Relaxed structures: C6H8N2O2

Biaxial strain was applied to C6H8N2O2 in the (010) plane. Positive strain is tensile. The atoms and the rest of the lattice relaxed, so that the only stress is the imposed one.

C6H8N2O2 (P21/c), relaxed in r2SCAN+D3(BJ) (our DFT code):
{"group": "P2_1/c", "cell": {"a": 3.925, "b": 8.875, "c": 8.889, "beta": 101.85}, "sites": [["C", "4e", 0.3146, 0.5914, 0.8932], ["C", "4e", 0.3569, 0.1849, 0.9797], ["C", "4e", 0.4328, 0.1522, 0.4932], ["H", "4e", 0.0862, 0.1624, 0.9846], ["H", "4e", 0.157, 0.6617, 0.8064], ["H", "4e", 0.3948, 0.143, 0.8687], ["H", "4e", 0.4747, 0.6247, 0.4276], ["N", "4e", 0.2431, 0.0584, 0.385], ["O", "4e", 0.0009, 0.1115, 0.2784]]}

C6H8N2O2 (P21/c), -2% biaxial strain in the (010) plane, relaxed in HSE06+D3 (VASP):
{"group": "P2_1/c", "cell": {"a": 4.009, "b": 8.947, "c": 8.609, "beta": 102.87}, "sites": [["C", "4e", 0.3091, 0.5902, 0.8919], ["C", "4e", 0.3668, 0.1874, 0.9778], ["C", "4e", 0.4369, 0.1507, 0.4916], ["H", "4e", 0.107, 0.1627, 0.9892], ["H", "4e", 0.1478, 0.6607, 0.8041], ["H", "4e", 0.3902, 0.1468, 0.8611], ["H", "4e", 0.4547, 0.628, 0.4293], ["N", "4e", 0.2421, 0.0578, 0.3827], ["O", "4e", 0.0029, 0.6103, 0.2261]]}

C6H8N2O2 (P21/c), -2% biaxial strain in the (010) plane, relaxed in rVV10 (our DFT code):
{"group": "P2_1/c", "cell": {"a": 3.922, "b": 8.994, "c": 8.554, "beta": 101.51}, "sites": [["C", "4e", 0.3067, 0.5912, 0.8911], ["C", "4e", 0.3718, 0.1854, 0.9749], ["C", "4e", 0.4406, 0.1523, 0.4908], ["H", "4e", 0.1052, 0.1591, 0.9876], ["H", "4e", 0.1428, 0.6612, 0.8028], ["H", "4e", 0.3989, 0.1465, 0.8561], ["H", "4e", 0.4468, 0.625, 0.4332], ["N", "4e", 0.2422, 0.0584, 0.3808], ["O", "4e", 0.005, 0.6118, 0.2302]]}

C6H8N2O2 (P21/c), -2% biaxial strain in the (010) plane, relaxed in r2SCAN+D3(BJ) (our DFT code):
{"group": "P2_1/c", "cell": {"a": 3.884, "b": 8.934, "c": 8.635, "beta": 101.76}, "sites": [["C", "4e", 0.3106, 0.5921, 0.8924], ["C", "4e", 0.3575, 0.1869, 0.9742], ["C", "4e", 0.4334, 0.1513, 0.4905], ["H", "4e", 0.0843, 0.1638, 0.9789], ["H", "4e", 0.1497, 0.6632, 0.8051], ["H", "4e", 0.397, 0.1468, 0.8597], ["H", "4e", 0.4728, 0.6258, 0.4313], ["N", "4e", 0.2399, 0.0568, 0.3816], ["O", "4e", 0.006, 0.6083, 0.2281]]}

C6H8N2O2 (P21/c), -1% biaxial strain in the (010) plane, relaxed in HSE06+D3 (VASP):
{"group": "P2_1/c", "cell": {"a": 4.05, "b": 8.901, "c": 8.697, "beta": 102.87}, "sites": [["C", "4e", 0.3123, 0.5908, 0.8927], ["C", "4e", 0.363, 0.1862, 0.9794], ["C", "4e", 0.4349, 0.1512, 0.4923], ["H", "4e", 0.1058, 0.1624, 0.9914], ["H", "4e", 0.1536, 0.6617, 0.8054], ["H", "4e", 0.3841, 0.1447, 0.8638], ["H", "4e", 0.4603, 0.6265, 0.4286], ["N", "4e", 0.2432, 0.0577, 0.3842], ["O", "4e", 0.0006, 0.61, 0.2233]]}

C6H8N2O2 (P21/c), -1% biaxial strain in the (010) plane, relaxed in rVV10 (our DFT code):
{"group": "P2_1/c", "cell": {"a": 3.962, "b": 8.96, "c": 8.642, "beta": 101.51}, "sites": [["C", "4e", 0.3081, 0.5913, 0.8919], ["C", "4e", 0.3736, 0.1842, 0.9765], ["C", "4e", 0.4413, 0.1528, 0.4915], ["H", "4e", 0.1102, 0.1578, 0.99], ["H", "4e", 0.1456, 0.6612, 0.8043], ["H", "4e", 0.3986, 0.1448, 0.8587], ["H", "4e", 0.4453, 0.6241, 0.4327], ["N", "4e", 0.2443, 0.059, 0.3823], ["O", "4e", 0.0005, 0.613, 0.2274]]}

C6H8N2O2 (P21/c), -1% biaxial strain in the (010) plane, relaxed in r2SCAN+D3(BJ) (our DFT code):
{"group": "P2_1/c", "cell": {"a": 3.924, "b": 8.896, "c": 8.723, "beta": 101.76}, "sites": [["C", "4e", 0.3132, 0.592, 0.8927], ["C", "4e", 0.3547, 0.1858, 0.9776], ["C", "4e", 0.4318, 0.1518, 0.4923], ["H", "4e", 0.0844, 0.1634, 0.9833], ["H", "4e", 0.1545, 0.6629, 0.8055], ["H", "4e", 0.3915, 0.1444, 0.8643], ["H", "4e", 0.4765, 0.625, 0.4287], ["N", "4e", 0.2407, 0.0573, 0.3836], ["O", "4e", 0.004, 0.6094, 0.2242]]}

C6H8N2O2 (P21/c), +1% biaxial strain in the (010) plane, relaxed in HSE06+D3 (VASP):
{"group": "P2_1/c", "cell": {"a": 4.131, "b": 8.837, "c": 8.872, "beta": 102.87}, "sites": [["C", "4e", 0.3171, 0.5908, 0.8937], ["C", "4e", 0.3585, 0.1846, 0.9849], ["C", "4e", 0.4325, 0.1519, 0.4951], ["H", "4e", 0.1058, 0.1624, 0.997], ["H", "4e", 0.1619, 0.6614, 0.807], ["H", "4e", 0.3779, 0.1409, 0.8721], ["H", "4e", 0.4691, 0.6251, 0.424], ["N", "4e", 0.2457, 0.0585, 0.3877], ["O", "4e", 0.0049, 0.1115, 0.2834]]}

C6H8N2O2 (P21/c), +1% biaxial strain in the (010) plane, relaxed in rVV10 (our DFT code):
{"group": "P2_1/c", "cell": {"a": 4.042, "b": 8.901, "c": 8.816, "beta": 101.51}, "sites": [["C", "4e", 0.3118, 0.5915, 0.8936], ["C", "4e", 0.3733, 0.1823, 0.9799], ["C", "4e", 0.4407, 0.1536, 0.493], ["H", "4e", 0.1154, 0.1564, 0.9942], ["H", "4e", 0.1524, 0.6614, 0.807], ["H", "4e", 0.3956, 0.1416, 0.8646], ["H", "4e", 0.4481, 0.6226, 0.4307], ["N", "4e", 0.2475, 0.0597, 0.3852], ["O", "4e", 0.0066, 0.1143, 0.2782]]}

C6H8N2O2 (P21/c), +1% biaxial strain in the (010) plane, relaxed in r2SCAN+D3(BJ) (our DFT code):
{"group": "P2_1/c", "cell": {"a": 4.003, "b": 8.843, "c": 8.899, "beta": 101.76}, "sites": [["C", "4e", 0.3171, 0.5916, 0.8936], ["C", "4e", 0.3534, 0.1843, 0.9832], ["C", "4e", 0.4308, 0.1524, 0.495], ["H", "4e", 0.0892, 0.1627, 0.9911], ["H", "4e", 0.1616, 0.6618, 0.807], ["H", "4e", 0.3845, 0.1412, 0.8718], ["H", "4e", 0.4787, 0.624, 0.425], ["N", "4e", 0.2435, 0.0585, 0.3872], ["O", "4e", 0.002, 0.1116, 0.2826]]}

C6H8N2O2 (P21/c), +2% biaxial strain in the (010) plane, relaxed in HSE06+D3 (VASP):
{"group": "P2_1/c", "cell": {"a": 4.172, "b": 8.822, "c": 8.96, "beta": 102.87}, "sites": [["C", "4e", 0.3183, 0.5907, 0.8945], ["C", "4e", 0.3595, 0.1841, 0.9864], ["C", "4e", 0.4331, 0.1521, 0.4957], ["H", "4e", 0.1102, 0.162, 0.9997], ["H", "4e", 0.1644, 0.6611, 0.8084], ["H", "4e", 0.3757, 0.1401, 0.8743], ["H", "4e", 0.468, 0.6246, 0.424], ["N", "4e", 0.2475, 0.0589, 0.3891], ["O", "4e", 0.009, 0.1124, 0.2862]]}

C6H8N2O2 (P21/c), +2% biaxial strain in the (010) plane, relaxed in rVV10 (our DFT code):
{"group": "P2_1/c", "cell": {"a": 4.082, "b": 8.875, "c": 8.903, "beta": 101.51}, "sites": [["C", "4e", 0.3143, 0.592, 0.8946], ["C", "4e", 0.3703, 0.1818, 0.9808], ["C", "4e", 0.4392, 0.1538, 0.4934], ["H", "4e", 0.1146, 0.1566, 0.9952], ["H", "4e", 0.1571, 0.6623, 0.8088], ["H", "4e", 0.3911, 0.1406, 0.8665], ["H", "4e", 0.4532, 0.6217, 0.4307], ["N", "4e", 0.2485, 0.0595, 0.3865], ["O", "4e", 0.0091, 0.1139, 0.2807]]}

C6H8N2O2 (P21/c), +2% biaxial strain in the (010) plane, relaxed in r2SCAN+D3(BJ) (our DFT code):
{"group": "P2_1/c", "cell": {"a": 4.043, "b": 8.843, "c": 8.987, "beta": 101.76}, "sites": [["C", "4e", 0.3162, 0.5909, 0.8947], ["C", "4e", 0.3625, 0.1836, 0.9837], ["C", "4e", 0.4353, 0.1527, 0.495], ["H", "4e", 0.1012, 0.1609, 0.991], ["H", "4e", 0.1601, 0.6604, 0.8089], ["H", "4e", 0.3952, 0.1408, 0.8736], ["H", "4e", 0.4701, 0.6242, 0.4252], ["N", "4e", 0.2472, 0.0596, 0.3882], ["O", "4e", 0.0096, 0.1137, 0.2846]]}

C6H8N2O2 (P21/c), +2% biaxial strain in the (010) plane, other dimensions held, relaxed in HSE06+D3 (VASP):
{"group": "P2_1/c", "cell": {"a": 4.172, "b": 8.888, "c": 8.96, "beta": 102.87}, "sites": [["C", "4e", 0.3157, 0.589, 0.8944], ["C", "4e", 0.3689, 0.1854, 0.9868], ["C", "4e", 0.4378, 0.1515, 0.4959], ["H", "4e", 0.1208, 0.1621, 0.0012], ["H", "4e", 0.1597, 0.6579, 0.8082], ["H", "4e", 0.3846, 0.1423, 0.8746], ["H", "4e", 0.4559, 0.6272, 0.4239], ["N", "4e", 0.2495, 0.06, 0.3891], ["O", "4e", 0.0127, 0.1143, 0.2862]]}

C6H8N2O2 (P21/c), +2% biaxial strain in the (010) plane, other dimensions held, relaxed in rVV10 (our DFT code):
{"group": "P2_1/c", "cell": {"a": 4.082, "b": 8.915, "c": 8.903, "beta": 101.51}, "sites": [["C", "4e", 0.3128, 0.591, 0.8945], ["C", "4e", 0.3761, 0.1826, 0.981], ["C", "4e", 0.4422, 0.1535, 0.4934], ["H", "4e", 0.1211, 0.1567, 0.9958], ["H", "4e", 0.1541, 0.6603, 0.8086], ["H", "4e", 0.3971, 0.1416, 0.8668], ["H", "4e", 0.4461, 0.6233, 0.4305], ["N", "4e", 0.25, 0.0601, 0.3865], ["O", "4e", 0.0119, 0.1149, 0.2804]]}

C6H8N2O2 (P21/c), +2% biaxial strain in the (010) plane, other dimensions held, relaxed in r2SCAN+D3(BJ) (our DFT code):
{"group": "P2_1/c", "cell": {"a": 4.043, "b": 8.887, "c": 8.987, "beta": 101.76}, "sites": [["C", "4e", 0.3144, 0.5899, 0.8947], ["C", "4e", 0.3682, 0.1846, 0.9838], ["C", "4e", 0.4383, 0.1523, 0.4951], ["H", "4e", 0.1075, 0.1612, 0.9917], ["H", "4e", 0.1572, 0.6586, 0.8089], ["H", "4e", 0.4004, 0.1423, 0.8735], ["H", "4e", 0.4628, 0.6258, 0.4253], ["N", "4e", 0.2485, 0.0602, 0.3882], ["O", "4e", 0.0121, 0.1148, 0.2846]]}
